Relaxed structures: LiCrO2

A uniaxial stress strained LiCrO2 along [0001]. Positive strain is tensile. The atoms and the rest of the lattice relaxed, so that the only stress is the imposed one.

LiCrO2 (R-3m), spin-polarized, not the ground state, relaxed in PBEsol+U (Quantum ESPRESSO):
{"group": "R-3m", "cell": {"a": 2.935, "c": 14.275}, "sites": [["Cr", "3b", 0, 0, 0.5], ["Li", "3a", 0, 0, 0], ["O", "6c", 0, 0, 0.2418]]}

LiCrO2 (R-3m), -1.6% uniaxial strain along [0001], spin-polarized, not the ground state, relaxed in PBEsol (VASP):
{"group": "R-3m", "cell": {"a": 2.92, "c": 13.954}, "sites": [["Cr", "3b", 0, 0, 0.5], ["Li", "3a", 0, 0, 0], ["O", "6c", 0, 0, 0.242]]}

LiCrO2 (R-3m), -1.6% uniaxial strain along [0001], spin-polarized, not the ground state, relaxed in r2SCAN (VASP):
{"group": "R-3m", "cell": {"a": 2.929, "c": 14.021}, "sites": [["Cr", "3b", 0, 0, 0.5], ["Li", "3a", 0, 0, 0], ["O", "6c", 0, 0, 0.2426]]}

LiCrO2 (R-3m), -0.8% uniaxial strain along [0001], spin-polarized, not the ground state, relaxed in PBEsol (VASP):
{"group": "R-3m", "cell": {"a": 2.916, "c": 14.068}, "sites": [["Cr", "3b", 0, 0, 0.5], ["Li", "3a", 0, 0, 0], ["O", "6c", 0, 0, 0.2418]]}

LiCrO2 (R-3m), -0.8% uniaxial strain along [0001], spin-polarized, not the ground state, relaxed in r2SCAN (VASP):
{"group": "R-3m", "cell": {"a": 2.926, "c": 14.135}, "sites": [["Cr", "3b", 0, 0, 0.5], ["Li", "3a", 0, 0, 0], ["O", "6c", 0, 0, 0.2423]]}

LiCrO2 (R-3m), +0.8% uniaxial strain along [0001], spin-polarized, not the ground state, relaxed in PBEsol (VASP):
{"group": "R-3m", "cell": {"a": 2.91, "c": 14.295}, "sites": [["Cr", "3b", 0, 0, 0.5], ["Li", "3a", 0, 0, 0], ["O", "6c", 0, 0, 0.2412]]}

LiCrO2 (R-3m), +0.8% uniaxial strain along [0001], spin-polarized, not the ground state, relaxed in r2SCAN (VASP):
{"group": "R-3m", "cell": {"a": 2.919, "c": 14.363}, "sites": [["Cr", "3b", 0, 0, 0.5], ["Li", "3a", 0, 0, 0], ["O", "6c", 0, 0, 0.2418]]}

LiCrO2 (R-3m), +1.6% uniaxial strain along [0001], spin-polarized, not the ground state, relaxed in PBEsol (VASP):
{"group": "R-3m", "cell": {"a": 2.907, "c": 14.408}, "sites": [["Cr", "3b", 0, 0, 0.5], ["Li", "3a", 0, 0, 0], ["O", "6c", 0, 0, 0.2409]]}

LiCrO2 (R-3m), +1.6% uniaxial strain along [0001], spin-polarized, not the ground state, relaxed in PBEsol+U (Quantum ESPRESSO):
{"group": "R-3m", "cell": {"a": 2.929, "c": 14.502}, "sites": [["Cr", "3b", 0, 0, 0.5], ["Li", "3a", 0, 0, 0], ["O", "6c", 0, 0, 0.2412]]}

LiCrO2 (R-3m), +1.6% uniaxial strain along [0001], spin-polarized, not the ground state, relaxed in r2SCAN (VASP):
{"group": "R-3m", "cell": {"a": 2.917, "c": 14.477}, "sites": [["Cr", "3b", 0, 0, 0.5], ["Li", "3a", 0, 0, 0], ["O", "6c", 0, 0, 0.2415]]}

LiCrO2 (R-3m), +1.6% uniaxial strain along [0001], other dimensions held, spin-polarized, not the ground state, relaxed in PBEsol (VASP):
{"group": "R-3m", "cell": {"a": 2.913, "c": 14.408}, "sites": [["Cr", "3b", 0, 0, 0.5], ["Li", "3a", 0, 0, 0], ["O", "6c", 0, 0, 0.2408]]}

LiCrO2 (R-3m), +1.6% uniaxial strain along [0001], other dimensions held, spin-polarized, not the ground state, relaxed in r2SCAN (VASP):
{"group": "R-3m", "cell": {"a": 2.922, "c": 14.477}, "sites": [["Cr", "3b", 0, 0, 0.5], ["Li", "3a", 0, 0, 0], ["O", "6c", 0, 0, 0.2413]]}
